Monoclinic Pd2Cu4Ag from first principles

Pd2Cu4Ag was modelled from Pd2Ag5 (C2/m) by replacing 80% of the Ag by Cu in an ordered pattern.

Method
r2SCAN: meta-GGA DFT (VASP), gave the structure
PET-OMat-S: machine-learned potential, relaxed for itself
SOGGA: plane-wave DFT (VASP), relaxed for itself

Computing times, on virtual CPUs of a shared Intel Xeon server
Method | k-points | One run
r2SCAN (VASP) | 10×10×6 | 3 min on 16 CPUs
SOGGA (VASP) | 10×10×6 | 3.6 min on 2 CPUs
PET-OMat-S | n/a | under 1 s on 1 CPU
One run is the wall time to compute the 7-atom cell from scratch, at fixed geometry with those k-points, plus any analysis of its bands, orbitals and charges, which differs between methods.

SOGGA is a GGA for solids, which keeps the gradient expansion to second order. The density of states is a broadened average over interpolated bands, and can be 20% or more from the value at the Fermi level itself.

Structure
The crystal is monoclinic, Cm (No. 8), with a = 8.577 Å, b = 3.654 Å, c = 6.032 Å, β = 97.4°. Its sites are Pd 2a (0.572, 0, 0.714), 2a (0.431, 0, 0.289); Cu 2a (0.994, 0, 0.991), 2a (0.856, 0, 0.579), 2a (0.146, 0, 0.439), 2a (0.290, 0, 0.847); Ag 2a (0.713, 0, 0.141).

Properties
Property | Method and value
Formation energy (eV/atom) | r2SCAN gives −0.051, PET-OMat-S gives −0.058, SOGGA gives −0.043
Volume per atom (Å³) | r2SCAN gives 13.39, PET-OMat-S gives 13.73, SOGGA gives 12.95
Bulk modulus (GPa) | PET-OMat-S gives 139
Density of states within 0.4 eV of E_F (states/eV per atom) | r2SCAN gives 0.29, SOGGA gives 0.32

It has no band gap in r2SCAN, and the states at the Fermi level are mainly Pd d and Cu d.

Stability
At 0 K, PET-OMat-S finds no imaginary vibration in a supercell of 56 atoms. Its r2SCAN energy of mixing from Pd2Ag5 and Pd2Cu5 in the C2/m structure is +44 meV/atom.